Relaxed structures: HgZnSSe

Biaxial strain was applied to HgZnSSe in the (0001) plane. Positive strain is tensile. Indices refer to the conventional cell of the ordered crystal (P3m1). The atoms and the rest of the lattice relaxed, so that the only stress is the imposed one.

HgZnSSe (P3m1), -0.8% biaxial strain in the (0001) plane, relaxed in PBEsol (VASP):
{"group": "P3m1", "cell": {"a": 4.012, "c": 13.572}, "sites": [["Hg", "1b", "1/3", "2/3", 0.9784], ["Hg", "1c", "2/3", "1/3", 0.2607], ["S", "1b", "1/3", "2/3", 0.3345], ["S", "1b", "1/3", "2/3", 0.7939], ["Se", "1c", "2/3", "1/3", 0.068], ["Se", "1c", "2/3", "1/3", 0.5649], ["Zn", "1b", "1/3", "2/3", 0.5046], ["Zn", "1c", "2/3", "1/3", 0.745]]}

HgZnSSe (P3m1), +0.8% biaxial strain in the (0001) plane, relaxed in PBEsol (VASP):
{"group": "P3m1", "cell": {"a": 4.076, "c": 13.413}, "sites": [["Hg", "1b", "1/3", "2/3", 0.9807], ["Hg", "1c", "2/3", "1/3", 0.2627], ["S", "1b", "1/3", "2/3", 0.3325], ["S", "1b", "1/3", "2/3", 0.793], ["Se", "1c", "2/3", "1/3", 0.0667], ["Se", "1c", "2/3", "1/3", 0.5632], ["Zn", "1b", "1/3", "2/3", 0.5053], ["Zn", "1c", "2/3", "1/3", 0.7458]]}

HgZnSSe (P3m1), +1.6% biaxial strain in the (0001) plane, relaxed in PBEsol (VASP):
{"group": "P3m1", "cell": {"a": 4.109, "c": 13.334}, "sites": [["Hg", "1b", "1/3", "2/3", 0.9819], ["Hg", "1c", "2/3", "1/3", 0.2637], ["S", "1b", "1/3", "2/3", 0.3315], ["S", "1b", "1/3", "2/3", 0.7926], ["Se", "1c", "2/3", "1/3", 0.066], ["Se", "1c", "2/3", "1/3", 0.5624], ["Zn", "1b", "1/3", "2/3", 0.5057], ["Zn", "1c", "2/3", "1/3", 0.7462]]}

HgZnSSe (P3m1), +1.6% biaxial strain in the (0001) plane, other dimensions held, relaxed in PBEsol (VASP):
{"group": "P3m1", "cell": {"a": 4.109, "c": 13.492}, "sites": [["Hg", "1b", "1/3", "2/3", 0.9815], ["Hg", "1c", "2/3", "1/3", 0.2629], ["S", "1b", "1/3", "2/3", 0.3321], ["S", "1b", "1/3", "2/3", 0.7935], ["Se", "1c", "2/3", "1/3", 0.0665], ["Se", "1c", "2/3", "1/3", 0.563], ["Zn", "1b", "1/3", "2/3", 0.505], ["Zn", "1c", "2/3", "1/3", 0.7456]]}
